Relaxed structures: Al4Zr2C5

The amount of Pt in Al4Zr2C5 was varied, by putting it in place of one Al atom (site 2 of 2) in cells of 44 and 11 atoms. In each cell the atoms and the lattice relaxed.

Al4Zr2C5 (R-3m), relaxed in HSE12s:
{"group": "R-3m", "cell": {"a": 3.329, "c": 40.835}, "sites": [["Al", "6c", 0, 0, 0.0892], ["Al", "6c", 0, 0, 0.1891], ["C", "3a", 0, 0, 0], ["C", "6c", 0, 0, 0.1363], ["C", "6c", 0, 0, 0.2666], ["Zr", "6c", 0, 0, 0.3665]]}

Pt substituting for Al (site 2 of 2) in Al4Zr2C5 (R-3m), 6.25% Pt, relaxed in r2SCAN:
{"group": "R3m", "cell": {"a": 6.697, "c": 41.004}, "sites": [["Al", "3a", 0, 0, 0.2229], ["Al", "3a", 0, 0, 0.3225], ["Al", "3a", 0, 0, 0.9435], ["Al", "9b", 0.0018, 0.5009, 0.9443], ["Al", "9b", 0.0019, 0.501, 0.2227], ["Al", "9b", 0.0039, 0.502, 0.0445], ["Al", "9b", 0.0061, 0.5031, 0.3224], ["C", "3a", 0, 0, 0.134], ["C", "3a", 0, 0, 0.2701], ["C", "3a", 0, 0, 0.3997], ["C", "3a", 0, 0, 0.8678], ["C", "3a", 0, 0, 0.9971], ["C", "9b", 0, 0.5, 0.134], ["C", "9b", 0.0002, 0.5001, 0.8678], ["C", "9b", 0.0004, 0.5002, 0.9974], ["C", "9b", 0.0009, 0.5005, 0.2702], ["C", "9b", 0.009, 0.5045, 0.4002], ["Pt", "3a", 0, 0, 0.0467], ["Zr", "3a", 0, 0, 0.4992], ["Zr", "3a", 0, 0, 0.7678], ["Zr", "9b", 0.0027, 0.5014, 0.7673], ["Zr", "9b", 0.1667, 0.3334, 0.8338]]}

Pt substituting for Al (site 2 of 2) in Al4Zr2C5 (R-3m), 6.25% Pt, relaxed in PBEsol:
{"group": "R3m", "cell": {"a": 6.674, "c": 40.794}, "sites": [["Al", "3a", 0, 0, 0.1773], ["Al", "3a", 0, 0, 0.2776], ["Al", "3a", 0, 0, 0.5568], ["Al", "9b", 0.1675, 0.3351, 0.6111], ["Al", "9b", 0.1676, 0.3352, 0.8894], ["Al", "9b", 0.169, 0.3379, 0.7883], ["Al", "9b", 0.1697, 0.3394, 0.5107], ["C", "3a", 0, 0, 0.0997], ["C", "3a", 0, 0, 0.2301], ["C", "3a", 0, 0, 0.366], ["C", "3a", 0, 0, 0.5023], ["C", "3a", 0, 0, 0.6326], ["C", "9b", 0.0003, 0.5002, 0.3661], ["C", "9b", 0.1667, 0.3334, 0.9659], ["C", "9b", 0.167, 0.334, 0.8357], ["C", "9b", 0.1671, 0.3342, 0.5632], ["C", "9b", 0.1701, 0.3402, 0.4328], ["Pt", "3a", 0, 0, 0.4528], ["Zr", "3a", 0, 0, 0.0009], ["Zr", "3a", 0, 0, 0.7323], ["Zr", "9b", 0, 0.5, 0.9999], ["Zr", "9b", 0.1677, 0.3353, 0.0656]]}

Pt substituting for Al (site 2 of 2) in Al4Zr2C5 (R-3m), 6.25% Pt, relaxed in HSE06:
{"group": "R3m", "cell": {"a": 6.677, "c": 40.912}, "sites": [["Al", "3a", 0, 0, 0.4435], ["Al", "3a", 0, 0, 0.7228], ["Al", "3a", 0, 0, 0.8225], ["Al", "9b", 0.0016, 0.5008, 0.4442], ["Al", "9b", 0.0021, 0.5011, 0.7226], ["Al", "9b", 0.0041, 0.5021, 0.5446], ["Al", "9b", 0.0065, 0.5032, 0.8224], ["C", "3a", 0, 0, 0.3673], ["C", "3a", 0, 0, 0.4975], ["C", "3a", 0, 0, 0.634], ["C", "3a", 0, 0, 0.77], ["C", "3a", 0, 0, 0.9001], ["C", "9b", 0.0003, 0.5002, 0.3674], ["C", "9b", 0.0004, 0.5002, 0.4975], ["C", "9b", 0.0008, 0.5004, 0.7701], ["C", "9b", 0.0073, 0.5037, 0.9006], ["C", "9b", 0.1668, 0.3335, 0.9673], ["Pt", "3a", 0, 0, 0.5465], ["Zr", "3a", 0, 0, 0.2679], ["Zr", "3a", 0, 0, 0.9991], ["Zr", "9b", 0, 0.5, 0.0004], ["Zr", "9b", 0.003, 0.5015, 0.2674]]}

Pt substituting for Al (site 2 of 2) in Al4Zr2C5 (R-3m), 6.25% Pt, relaxed in HSE12s:
{"group": "R3m", "cell": {"a": 6.665, "c": 40.85}, "sites": [["Al", "3a", 0, 0, 0.4435], ["Al", "3a", 0, 0, 0.7229], ["Al", "3a", 0, 0, 0.8225], ["Al", "9b", 0.0016, 0.5008, 0.4443], ["Al", "9b", 0.0021, 0.501, 0.7227], ["Al", "9b", 0.0042, 0.5021, 0.5445], ["Al", "9b", 0.0066, 0.5033, 0.8223], ["C", "3a", 0, 0, 0.3675], ["C", "3a", 0, 0, 0.4974], ["C", "3a", 0, 0, 0.634], ["C", "3a", 0, 0, 0.77], ["C", "3a", 0, 0, 0.9], ["C", "9b", 0.0002, 0.5001, 0.3675], ["C", "9b", 0.0004, 0.5002, 0.4975], ["C", "9b", 0.0008, 0.5004, 0.7701], ["C", "9b", 0.007, 0.5035, 0.9005], ["C", "9b", 0.1668, 0.3337, 0.9673], ["Pt", "3a", 0, 0, 0.5463], ["Zr", "3a", 0, 0, 0.2679], ["Zr", "3a", 0, 0, 0.9992], ["Zr", "9b", 0.003, 0.5015, 0.2674], ["Zr", "9b", 0.1667, 0.3334, 0.3338]]}

Pt substituting for Al (site 2 of 2) in Al4Zr2C5 (R-3m), 25% Pt, relaxed in r2SCAN:
11
Lattice="1.6743 2.9 0 -1.6743 2.9 0 0 -1.9333 13.8017" pbc="T T T"
C 0 1.933 1.336
Zr 0 3.867 2.665
C 0 0 4.16
Pt 0 1.933 4.931
C 0 1.933 7.047
Al 0 0 7.388
Al 0 1.933 9.259
C 0 0 9.546
Al 0 0 11.493
C 0 1.933 12.381
Zr 0 3.867 13.792

Pt substituting for Al (site 2 of 2) in Al4Zr2C5 (R-3m), 25% Pt, relaxed in PBEsol:
11
Lattice="1.6686 2.8901 0 -1.6686 2.8901 0 0 -1.9267 13.7113" pbc="T T T"
Zr 0 0 0.002
C 0 1.927 1.329
Zr 0 3.853 2.643
C 0 0 4.127
Pt 0 1.927 4.884
C 0 1.927 6.976
Al 0 0 7.329
Al 0 1.927 9.212
C 0 0 9.484
Al 0 0 11.438
C 0 1.927 12.314

Pt substituting for Al (site 2 of 2) in Al4Zr2C5 (R-3m), 25% Pt, relaxed in HSE06:
11
Lattice="1.6678 2.8886 0 -1.6678 2.8886 0 0 -1.9258 13.7669" pbc="T T T"
C 0 1.926 1.337
Zr 0 3.852 2.658
C 0 0 4.15
Pt 0 1.926 4.911
C 0 1.926 7.017
Al 0 0 7.359
Al 0 1.926 9.232
C 0 0 9.527
Al 0 0 11.467
C 0 1.926 12.371
Zr 0 3.852 13.76

Pt substituting for Al (site 2 of 2) in Al4Zr2C5 (R-3m), 25% Pt, relaxed in HSE12s:
11
Lattice="1.6645 2.883 0 -1.6645 2.883 0 0 -1.922 13.7492" pbc="T T T"
C 0 1.922 1.336
Zr 0 3.844 2.655
C 0 0 4.147
Pt 0 1.922 4.907
C 0 1.922 7.013
Al 0 0 7.351
Al 0 1.922 9.217
C 0 0 9.514
Al 0 0 11.448
C 0 1.922 12.353
Zr 0 3.844 13.739
